Relaxed structures: BaMnAs2O8

Films of BaMnAs2O8 were cut with (100) or (110) faces. Each has the bulk's composition, and bare surfaces. Indices refer to the conventional cell of the ordered crystal (C2/m). The in-plane lattice was held at the bulk's, and all atoms relaxed.

BaMnAs2O8 (C2/m), spin-polarized, not the ground state, relaxed in r2SCAN+rVV10:
{"group": "C2/m", "cell": {"a": 8.025, "b": 5.33, "c": 7.694, "beta": 95.55}, "sites": [["As", "4i", 0.1254, 0.5, 0.3072], ["Ba", "2a", 0, 0, 0], ["Mn", "2c", 0, 0, 0.5], ["O", "4i", 0.1829, 0.5, 0.1055], ["O", "4i", 0.2317, 0, 0.5179], ["O", "8j", 0.0017, 0.244, 0.6795]]}

The (100) surface of BaMnAs2O8 (C2/m), 8.1 Å film, spin-polarized, not the ground state, relaxed in HSE06:
24
Lattice="7.7991 0 0 0 5.3271 0 0 0 20.7373" pbc="T T F"
O 4.521 2.664 6.524
O 0.925 0 7.05
As 2.58 0 7.202
O 2.921 1.382 8.177
O 2.921 3.945 8.177
Mn 4.302 2.664 8.254
O 5.673 1.355 8.388
Ba 0.339 2.664 8.419
O 5.673 3.972 8.388
As 5.803 0 9.422
O 7.391 0 9.93
O 4.199 2.664 10.168
O 4.606 0 10.569
O 1.415 2.664 10.807
As 3.002 2.664 11.315
Ba 0.667 0 12.319
O 3.133 1.309 12.349
O 3.133 4.019 12.349
Mn 4.503 0 12.484
O 5.884 1.281 12.56
O 5.884 4.046 12.56
As 6.225 2.664 13.535
O 0.082 2.664 13.687
O 4.284 0 14.214

The (100) surface of BaMnAs2O8 (C2/m), 8.1 Å film, spin-polarized, not the ground state, relaxed in PBEsol:
24
Lattice="7.6921 0 0 0 5.3365 0 0 0 20.7373" pbc="T T F"
O 4.285 2.668 6.6
O 0.909 0 7.19
As 2.588 0 7.174
Mn 4.118 2.668 8.169
O 2.855 1.401 8.323
O 2.855 3.936 8.323
O 5.549 1.37 8.365
O 5.549 3.967 8.365
Ba 0.297 2.668 8.514
As 5.65 0 9.413
O 7.257 0 9.92
O 4.259 2.668 10.164
O 4.425 0 10.573
O 1.427 2.668 10.817
As 3.035 2.668 11.324
Ba 0.695 0 12.224
O 3.135 1.298 12.373
O 5.829 1.267 12.414
O 3.135 4.038 12.373
O 5.829 4.069 12.414
Mn 4.567 0 12.568
O 0.083 2.668 13.547
As 6.097 2.668 13.563
O 4.399 0 14.137

The (100) surface of BaMnAs2O8 (C2/m), 8.1 Å film, spin-polarized, not the ground state, relaxed in r2SCAN+rVV10:
24
Lattice="7.6943 0 0 0 5.3305 0 0 0 20.7373" pbc="T T F"
O 4.259 2.665 6.582
O 0.815 0 7.139
As 2.477 0 7.301
O 2.796 1.374 8.325
O 5.545 1.351 8.347
Mn 4.163 2.665 8.259
O 2.796 3.957 8.325
O 5.545 3.98 8.347
Ba 0.273 2.665 8.479
As 5.683 0 9.392
O 7.283 0 9.886
O 4.208 2.665 10.189
O 4.479 0 10.549
O 1.404 2.665 10.851
As 3.004 2.665 11.345
Ba 0.719 0 12.258
O 3.142 1.315 12.39
O 5.891 1.291 12.412
O 3.142 4.016 12.39
O 5.891 4.039 12.412
Mn 4.524 0 12.478
As 6.21 2.665 13.436
O 0.178 2.665 13.598
O 4.428 0 14.156

The (110) surface of BaMnAs2O8 (C2/m), 8.9 Å film, spin-polarized, not the ground state, relaxed in HSE06:
24
Lattice="7.799 0.0269 0 -0.3187 4.87 0 0 0 20.754" pbc="T T F"
O 3.961 3.995 6.934
O 6.75 4.79 7.135
O 2.435 1.843 7.205
As 5.493 0.058 7.59
O 5.2 1.717 7.568
Ba 0.106 2.465 7.989
Mn 3.583 2.56 8.146
O 2.219 3.57 9.142
O 5.115 4.05 9.163
O 3.632 1.223 9.439
As 2.44 0.174 9.936
O 0.935 0.815 10.017
O 7.213 3.226 10.737
As 5.708 3.867 10.818
O 4.516 2.818 11.315
O 5.929 0.471 11.612
O 2.714 4.861 11.591
Mn 4.565 1.481 12.608
Ba 0.243 1.549 12.765
O 2.948 2.324 13.186
As 2.655 3.983 13.164
O 5.713 2.198 13.549
O 1.079 4.121 13.619
O 4.187 0.045 13.82

The (110) surface of BaMnAs2O8 (C2/m), 8.9 Å film, spin-polarized, not the ground state, relaxed in PBEsol:
24
Lattice="7.6921 -0.0001 0 -0.3309 4.8396 0 0 0 20.754" pbc="T T F"
O 3.793 3.976 6.911
O 6.647 4.765 7.109
O 2.348 1.786 7.278
As 5.382 0.066 7.547
O 5.109 1.747 7.453
Ba 0.062 2.483 8.031
Mn 3.533 2.558 8.16
O 5.015 3.908 9.109
O 2.173 3.498 9.211
O 3.698 1.186 9.418
As 2.44 0.19 9.94
O 0.92 0.834 10.02
O 7.103 3.152 10.734
As 5.583 3.797 10.814
O 4.325 2.801 11.336
O 5.85 0.489 11.543
O 3.007 0.079 11.645
Mn 4.49 1.429 12.594
Ba 0.269 1.504 12.723
As 2.641 3.921 13.207
O 2.914 2.24 13.301
O 5.675 2.201 13.476
O 1.045 4.061 13.645
O 4.229 0.01 13.843

The (110) surface of BaMnAs2O8 (C2/m), 8.9 Å film, spin-polarized, not the ground state, relaxed in r2SCAN:
24
Lattice="7.7589 -0.0134 0 -0.3421 4.8459 0 0 0 20.754" pbc="T T F"
O 3.857 3.948 6.921
O 6.679 4.742 7.058
O 2.392 1.76 7.263
As 5.448 0.027 7.537
O 5.16 1.693 7.513
Ba 0.076 2.483 7.999
Mn 3.561 2.517 8.17
O 5.097 3.943 9.109
O 2.202 3.492 9.216
O 3.678 1.163 9.453
As 2.441 0.156 9.954
O 0.929 0.8 9.998
O 7.156 3.178 10.756
As 5.645 3.821 10.8
O 4.407 2.815 11.301
O 5.883 0.485 11.538
O 2.989 0.035 11.645
Mn 4.525 1.461 12.584
Ba 0.251 1.508 12.755
O 2.926 2.284 13.241
As 2.638 3.95 13.217
O 5.694 2.218 13.491
O 1.064 4.082 13.696
O 4.229 0.03 13.833

The (110) surface of BaMnAs2O8 (C2/m), 8.9 Å film, spin-polarized, not the ground state, relaxed in r2SCAN+rVV10:
24
Lattice="7.694 -0.0455 0 -0.3594 4.804 0 0 0 20.754" pbc="T T F"
O 3.769 3.883 6.925
O 6.604 4.674 7.005
O 2.35 1.677 7.307
As 5.399 -0.004 7.508
O 5.109 1.66 7.495
Ba 0.057 2.48 8.009
Mn 3.523 2.459 8.189
O 5.075 3.867 9.081
O 2.176 3.414 9.261
O 3.681 1.108 9.467
As 2.419 0.132 9.967
O 0.909 0.78 9.982
O 7.092 3.128 10.772
As 5.582 3.777 10.787
O 4.32 2.8 11.287
O 5.825 0.495 11.493
O 2.927 0.041 11.673
Mn 4.479 1.45 12.565
Ba 0.251 1.475 12.745
As 2.603 3.912 13.246
O 2.893 2.248 13.259
O 5.652 2.231 13.447
O 1.038 4.039 13.749
O 4.232 0.026 13.829
